Relaxed structures: Cu2SiS3

A uniaxial stress strained Cu2SiS3 along [001]. Positive strain is tensile. The atoms and the rest of the lattice relaxed, so that the only stress is the imposed one.

Cu2SiS3 (Cc), relaxed in vdW-DF3-opt1 (Quantum ESPRESSO):
{"group": "Cc", "cell": {"a": 6.285, "b": 11.049, "c": 6.285, "beta": 108.54}, "sites": [["Cu", "4a", 0.498, 0.244, 0.0018], ["Cu", "4a", 0.4988, 0.4135, 0.5], ["S", "4a", 0.1134, 0.4233, 0.3562], ["S", "4a", 0.1167, 0.2589, 0.88], ["S", "4a", 0.1224, 0.085, 0.3808], ["Si", "4a", 0.4765, 0.0855, 0.4787]]}

Cu2SiS3 (Cc), relaxed in r2SCAN+D4 (our DFT code):
{"group": "Cc", "cell": {"a": 6.28, "b": 11.057, "c": 6.262, "beta": 108.34}, "sites": [["Cu", "4a", 0.4975, 0.4127, 0.499], ["Cu", "4a", 0.4982, 0.2447, 0.0015], ["S", "4a", 0.1116, 0.4242, 0.3547], ["S", "4a", 0.1162, 0.2609, 0.8814], ["S", "4a", 0.1257, 0.0843, 0.382], ["Si", "4a", 0.4766, 0.085, 0.479]]}

Cu2SiS3 (Cc), relaxed in PBE0 (our DFT code):
{"group": "Cc", "cell": {"a": 6.346, "b": 11.221, "c": 6.296, "beta": 107.81}, "sites": [["Cu", "4a", 0.0004, 0.089, 0.999], ["Cu", "4a", 0.4975, 0.2456, 0.002], ["S", "4a", 0.1081, 0.4263, 0.3502], ["S", "4a", 0.1149, 0.2647, 0.8836], ["S", "4a", 0.1299, 0.0836, 0.3845], ["Si", "4a", 0.4751, 0.0836, 0.4783]]}

Cu2SiS3 (Cc), +1.2% uniaxial strain along [001], relaxed in r2SCAN (our DFT code):
{"group": "Cc", "cell": {"a": 6.313, "b": 11.054, "c": 6.364, "beta": 108.89}, "sites": [["Cu", "4a", 0.001, 0.2546, 0.4966], ["Cu", "4a", 0.0013, 0.0874, 0.9992], ["S", "4a", 0.3744, 0.416, 0.1193], ["S", "4a", 0.3847, 0.2388, 0.619], ["S", "4a", 0.3895, 0.0762, 0.1468], ["Si", "4a", 0.0233, 0.4156, 0.0215]]}

Cu2SiS3 (Cc), +1.2% uniaxial strain along [001], relaxed in PBEsol (our DFT code):
{"group": "Cc", "cell": {"a": 6.27, "b": 10.951, "c": 6.34, "beta": 109.2}, "sites": [["Cu", "4a", 0.4985, 0.2442, 0.0031], ["Cu", "4a", 0.4995, 0.4136, 0.502], ["S", "4a", 0.1133, 0.4226, 0.3556], ["S", "4a", 0.1161, 0.2586, 0.8789], ["S", "4a", 0.1213, 0.0848, 0.3795], ["Si", "4a", 0.477, 0.0851, 0.4786]]}

Cu2SiS3 (Cc), +1.2% uniaxial strain along [001], relaxed in HSE06 (our DFT code):
{"group": "Cc", "cell": {"a": 6.357, "b": 11.18, "c": 6.376, "beta": 108.37}, "sites": [["Cu", "4a", 0.0016, 0.2539, 0.496], ["Cu", "4a", 0.4986, 0.4111, 0.4991], ["S", "4a", 0.3709, 0.4166, 0.1169], ["S", "4a", 0.3857, 0.2354, 0.6168], ["S", "4a", 0.3926, 0.074, 0.1513], ["Si", "4a", 0.0248, 0.4168, 0.0222]]}

Cu2SiS3 (Cc), +1.2% uniaxial strain along [001], relaxed in PBE0 (our DFT code):
{"group": "Cc", "cell": {"a": 6.353, "b": 11.173, "c": 6.371, "beta": 108.37}, "sites": [["Cu", "4a", 0.0015, 0.2539, 0.496], ["Cu", "4a", 0.4987, 0.411, 0.4992], ["S", "4a", 0.3709, 0.4167, 0.117], ["S", "4a", 0.3856, 0.2354, 0.6168], ["S", "4a", 0.3926, 0.074, 0.1513], ["Si", "4a", 0.0249, 0.4168, 0.0221]]}

Cu2SiS3 (Cc), +2.4% uniaxial strain along [001], relaxed in r2SCAN (our DFT code):
{"group": "Cc", "cell": {"a": 6.317, "b": 11.005, "c": 6.44, "beta": 109.43}, "sites": [["Cu", "4a", 0.4993, 0.4127, 0.5026], ["Cu", "4a", 0.5, 0.2456, 0.0051], ["S", "4a", 0.11, 0.4234, 0.352], ["S", "4a", 0.1147, 0.261, 0.8805], ["S", "4a", 0.1249, 0.0838, 0.3795], ["Si", "4a", 0.4769, 0.0841, 0.4779]]}

Cu2SiS3 (Cc), +2.4% uniaxial strain along [001], relaxed in PBEsol (our DFT code):
{"group": "Cc", "cell": {"a": 6.275, "b": 10.902, "c": 6.415, "beta": 109.76}, "sites": [["Cu", "4a", 0.0001, 0.0865, 0.0034], ["Cu", "4a", 0.4995, 0.2447, 0.0048], ["S", "4a", 0.1126, 0.422, 0.3546], ["S", "4a", 0.1156, 0.2585, 0.8784], ["S", "4a", 0.1206, 0.0844, 0.3782], ["Si", "4a", 0.4774, 0.0846, 0.4783]]}

Cu2SiS3 (Cc), +2.4% uniaxial strain along [001], relaxed in HSE06 (our DFT code):
{"group": "Cc", "cell": {"a": 6.362, "b": 11.132, "c": 6.451, "beta": 108.92}, "sites": [["Cu", "4a", 0.0018, 0.0888, 0.0025], ["Cu", "4a", 0.4996, 0.2464, 0.0059], ["S", "4a", 0.1067, 0.4256, 0.3473], ["S", "4a", 0.114, 0.2644, 0.883], ["S", "4a", 0.1284, 0.0832, 0.3817], ["Si", "4a", 0.4753, 0.0829, 0.4772]]}

Cu2SiS3 (Cc), +2.4% uniaxial strain along [001], relaxed in PBE0 (our DFT code):
{"group": "Cc", "cell": {"a": 6.358, "b": 11.125, "c": 6.447, "beta": 108.92}, "sites": [["Cu", "4a", 0.0018, 0.0888, 0.0024], ["Cu", "4a", 0.4997, 0.2464, 0.0059], ["S", "4a", 0.1067, 0.4256, 0.3472], ["S", "4a", 0.114, 0.2645, 0.8831], ["S", "4a", 0.1284, 0.0831, 0.3817], ["Si", "4a", 0.4753, 0.0829, 0.4773]]}

Cu2SiS3 (Cc), +3.6% uniaxial strain along [001], relaxed in r2SCAN (our DFT code):
{"group": "Cc", "cell": {"a": 6.323, "b": 10.959, "c": 6.515, "beta": 109.96}, "sites": [["Cu", "4a", 0.0011, 0.2538, 0.507], ["Cu", "4a", 0.4996, 0.4128, 0.5041], ["S", "4a", 0.1092, 0.4229, 0.3509], ["S", "4a", 0.1144, 0.2609, 0.8802], ["S", "4a", 0.1243, 0.0834, 0.3781], ["Si", "4a", 0.4772, 0.0837, 0.4774]]}

Cu2SiS3 (Cc), +3.6% uniaxial strain along [001], relaxed in PBEsol (our DFT code):
{"group": "Cc", "cell": {"a": 6.28, "b": 10.855, "c": 6.491, "beta": 110.29}, "sites": [["Cu", "4a", 0.4995, 0.4136, 0.4948], ["Cu", "4a", 0.4995, 0.2451, 0.9936], ["S", "4a", 0.3799, 0.4159, 0.1231], ["S", "4a", 0.385, 0.2416, 0.6222], ["S", "4a", 0.388, 0.0785, 0.1466], ["Si", "4a", 0.0222, 0.4157, 0.0221]]}

Cu2SiS3 (Cc), +3.6% uniaxial strain along [001], relaxed in vdW-DF3-opt1 (Quantum ESPRESSO):
{"group": "Cc", "cell": {"a": 6.299, "b": 10.899, "c": 6.512, "beta": 110.2}, "sites": [["Cu", "4a", 0.499, 0.2454, 0.9929], ["Cu", "4a", 0.4994, 0.4135, 0.4948], ["S", "4a", 0.3797, 0.4159, 0.1231], ["S", "4a", 0.3849, 0.2413, 0.6218], ["S", "4a", 0.3886, 0.0783, 0.1473], ["Si", "4a", 0.0225, 0.4158, 0.0224]]}

Cu2SiS3 (Cc), +3.6% uniaxial strain along [001], relaxed in r2SCAN+D4 (our DFT code):
{"group": "Cc", "cell": {"a": 6.295, "b": 10.911, "c": 6.487, "beta": 109.99}, "sites": [["Cu", "4a", 0.0016, 0.2542, 0.507], ["Cu", "4a", 0.4991, 0.4128, 0.5041], ["S", "4a", 0.1095, 0.4228, 0.3509], ["S", "4a", 0.1148, 0.2605, 0.8801], ["S", "4a", 0.1235, 0.0835, 0.378], ["Si", "4a", 0.4772, 0.0838, 0.4775]]}

Cu2SiS3 (Cc), +3.6% uniaxial strain along [001], relaxed in HSE06 (our DFT code):
{"group": "Cc", "cell": {"a": 6.367, "b": 11.085, "c": 6.527, "beta": 109.44}, "sites": [["Cu", "4a", 0.0008, 0.2532, 0.5079], ["Cu", "4a", 0.0022, 0.0886, 0.004], ["S", "4a", 0.106, 0.4252, 0.3459], ["S", "4a", 0.1136, 0.2643, 0.8829], ["S", "4a", 0.1277, 0.0829, 0.3803], ["Si", "4a", 0.4755, 0.0825, 0.4766]]}

Cu2SiS3 (Cc), +3.6% uniaxial strain along [001], relaxed in PBE0 (our DFT code):
{"group": "Cc", "cell": {"a": 6.363, "b": 11.078, "c": 6.522, "beta": 109.44}, "sites": [["Cu", "4a", 0.0009, 0.2531, 0.5079], ["Cu", "4a", 0.0021, 0.0887, 0.004], ["S", "4a", 0.106, 0.4252, 0.3458], ["S", "4a", 0.1137, 0.2643, 0.883], ["S", "4a", 0.1276, 0.0829, 0.3803], ["Si", "4a", 0.4755, 0.0825, 0.4766]]}

Cu2SiS3 (Cc), +3.6% uniaxial strain along [001], other dimensions held, relaxed in r2SCAN (our DFT code):
{"group": "Cc", "cell": {"a": 6.331, "b": 11.104, "c": 6.515, "beta": 108.94}, "sites": [["Cu", "4a", 0, 0.2538, 0.5068], ["Cu", "4a", 0.0012, 0.0873, 0.004], ["S", "4a", 0.1085, 0.4236, 0.3502], ["S", "4a", 0.114, 0.2615, 0.8802], ["S", "4a", 0.1252, 0.0837, 0.3793], ["Si", "4a", 0.4769, 0.0838, 0.4772]]}

Cu2SiS3 (Cc), +3.6% uniaxial strain along [001], other dimensions held, relaxed in PBEsol (our DFT code):
{"group": "Cc", "cell": {"a": 6.288, "b": 11.002, "c": 6.49, "beta": 109.24}, "sites": [["Cu", "4a", 0.0015, 0.0865, 0.0047], ["Cu", "4a", 0.4995, 0.2453, 0.0061], ["S", "4a", 0.1115, 0.422, 0.3533], ["S", "4a", 0.1148, 0.2588, 0.8778], ["S", "4a", 0.121, 0.0844, 0.3777], ["Si", "4a", 0.4775, 0.0845, 0.4779]]}

Cu2SiS3 (Cc), +3.6% uniaxial strain along [001], other dimensions held, relaxed in HSE06 (our DFT code):
{"group": "Cc", "cell": {"a": 6.374, "b": 11.231, "c": 6.527, "beta": 108.42}, "sites": [["Cu", "4a", 0.0058, 0.0891, 0.0045], ["Cu", "4a", 0.4991, 0.2473, 0.008], ["S", "4a", 0.1047, 0.426, 0.3444], ["S", "4a", 0.1129, 0.2652, 0.8827], ["S", "4a", 0.1285, 0.0831, 0.3816], ["Si", "4a", 0.4749, 0.0824, 0.4764]]}

Cu2SiS3 (Cc), +3.6% uniaxial strain along [001], other dimensions held, relaxed in PBE0 (our DFT code):
{"group": "Cc", "cell": {"a": 6.371, "b": 11.225, "c": 6.523, "beta": 108.41}, "sites": [["Cu", "4a", 0.0057, 0.0891, 0.0045], ["Cu", "4a", 0.4992, 0.2473, 0.008], ["S", "4a", 0.1047, 0.426, 0.3443], ["S", "4a", 0.113, 0.2652, 0.8827], ["S", "4a", 0.1284, 0.0831, 0.3816], ["Si", "4a", 0.4748, 0.0824, 0.4764]]}
